Relaxed structures: HfO2

One point defect at a time was put into HfO2: O vacancy; Hf interstitial; Li interstitial. The perfect cell has 24 atoms. Its lattice was held, and the atoms relaxed.

A neutral Hf interstitial in HfO2 (P42/nmc), 24-atom cell, relaxed in PBEsol (VASP):
{"group": "I-4m2", "cell": {"a": 7.104, "c": 10.262}, "sites": [["Hf", "2a", 0, 0, 0], ["Hf", "2b", 0, 0, 0.5], ["Hf", "2d", 0, 0.5, 0.75], ["Hf", "4f", 0, 0.5, 0.0111], ["Hf", "8h", 0.2361, 0.2639, 0.25], ["O", "8i", 0, 0.2424, 0.6327], ["O", "8i", 0, 0.2431, 0.1295], ["O", "8i", 0, 0.2533, 0.3816], ["O", "8i", 0, 0.2563, 0.8822]]}

A neutral Li interstitial in HfO2 (P42/nmc), 24-atom cell, spin-polarized, relaxed in PBEsol (VASP):
{"group": "I-4m2", "cell": {"a": 7.104, "c": 10.262}, "sites": [["Hf", "2a", 0, 0, 0], ["Hf", "2b", 0, 0, 0.5], ["Hf", "4f", 0, 0.5, 0.5046], ["Hf", "8h", 0.2437, 0.2563, 0.75], ["Li", "2c", 0, 0.5, 0.25], ["O", "8i", 0, 0.2359, 0.8942], ["O", "8i", 0, 0.2377, 0.3948], ["O", "8i", 0, 0.277, 0.6437], ["O", "8i", 0, 0.2813, 0.1483]]}
